Relaxed structures: Si3C2Ge

One point defect at a time was put into Si3C2Ge: Si-on-Ge antisite; C interstitial. The perfect cell has 24 atoms. Its lattice was held, and the atoms relaxed.

A neutral Si-on-Ge antisite in Si3C2Ge (Pmn21), 24-atom cell, relaxed in r2SCAN (VASP):
24
Lattice="-3.1212 0 -4.5667 3.1212 0 -4.5667 0 -10.7954 0" pbc="T T T"
C 0 -6.143 -9.081
C 0 -3.124 -9.096
Si 0 -9.729 -8.975
Si 0 -1.295 -8.464
Si 0 -7.644 -7.908
Si 0 -4.614 -7.909
C -1.56 -7.668 -6.812
C 1.56 -7.668 -6.812
C -1.56 -4.661 -6.798
C 1.56 -4.661 -6.798
Ge -1.546 -1.066 -6.677
Ge 1.546 -1.066 -6.677
Si -1.594 -9.462 -6.131
Si 1.594 -9.462 -6.131
Si -1.56 -6.187 -5.623
Si 1.56 -6.187 -5.623
Si -1.559 -3.186 -5.611
Si 1.559 -3.186 -5.611
C 0 -6.135 -4.515
C 0 -3.131 -4.525
Ge 0 -9.722 -4.396
Si 0 -1.328 -3.863
Si 0 -7.608 -3.326
Si 0 -4.613 -3.339

A neutral Si-on-Ge antisite in Si3C2Ge (Pmn21), 24-atom cell, relaxed in PBEsol (GPAW):
24
Lattice="-3.0998 0 -4.5448 3.0998 0 -4.5448 0 -10.9025 0" pbc="T T T"
C 0 -6.196 -9.023
C 0 -3.171 -9.031
Si 0 -9.826 -8.809
Si 0 -1.312 -8.485
Si 0 -7.697 -7.855
Si 0 -4.668 -7.861
C -1.562 -7.733 -6.767
C 1.562 -7.733 -6.767
C -1.554 -4.723 -6.761
C 1.554 -4.723 -6.761
Ge -1.55 -1.088 -6.593
Ge 1.55 -1.088 -6.593
Si -1.688 -9.556 -6.173
Si 1.688 -9.556 -6.173
Si -1.555 -6.245 -5.592
Si 1.555 -6.245 -5.592
Si -1.553 -3.247 -5.586
Si 1.553 -3.247 -5.586
C 0 -6.173 -4.498
C 0 -3.167 -4.497
Ge 0 -9.792 -4.398
Si 0 -1.332 -3.922
Si 0 -7.654 -3.334
Si 0 -4.658 -3.323

A neutral C interstitial in Si3C2Ge (Pmn21), 24-atom cell, relaxed in r2SCAN (VASP):
25
Lattice="-3.1212 0 -4.5667 3.1212 0 -4.5667 0 -10.7954 0" pbc="T T T"
Si 0.021 -1.365 -8.633
Si -0.064 -4.647 -7.991
Si 0.098 -7.624 -7.938
C -1.478 -7.679 -6.89
C 1.469 -4.658 -6.855
Ge -1.237 -0.936 -6.634
Ge 1.305 -1.003 -6.3
Si 1.744 -9.275 -5.972
Si -1.191 -9.264 -5.849
Si -1.554 -6.188 -5.705
Si 1.581 -6.175 -5.712
Si -1.705 -3.218 -5.731
Si 1.375 -3.233 -5.609
C 0.303 -9.042 -4.786
C 0.014 -6.13 -4.605
C 2.977 -3.199 -4.63
C -0.201 -3.225 -4.544
Ge -2.881 -9.722 -4.384
Si -0.784 -1.558 -3.926
Si 0.125 -7.638 -3.509
Si -0.099 -4.668 -3.398
Ge 0.103 -10.341 -3.339
C -1.421 -7.631 -2.361
C 1.486 -4.681 -2.334
C 0.014 -6.161 -0.023

A neutral C interstitial in Si3C2Ge (Pmn21), 24-atom cell, relaxed in PBEsol (GPAW):
25
Lattice="-3.0998 0 -4.5448 3.0998 0 -4.5448 0 -10.9025 0" pbc="T T T"
Si -0.034 -1.409 -8.607
Si -0.062 -4.706 -7.957
Si 0.102 -7.683 -7.911
C -1.471 -7.746 -6.86
C 1.463 -4.711 -6.83
Ge -1.284 -0.986 -6.568
Ge 1.285 -0.987 -6.208
Si 1.777 -9.334 -5.95
Si -1.183 -9.35 -5.853
Si -1.544 -6.253 -5.685
Si 1.578 -6.226 -5.693
Si -1.698 -3.287 -5.709
Si 1.367 -3.271 -5.605
C 0.321 -9.109 -4.778
C 0.019 -6.181 -4.598
C 2.955 -3.254 -4.601
C -0.197 -3.257 -4.524
Ge -2.821 -9.849 -4.263
Si -0.78 -1.565 -3.926
Si 0.132 -7.691 -3.507
Si -0.096 -4.718 -3.392
Ge 0.072 -10.414 -3.316
C -1.395 -7.686 -2.354
C 1.476 -4.75 -2.327
C 0.016 -6.219 -0.025
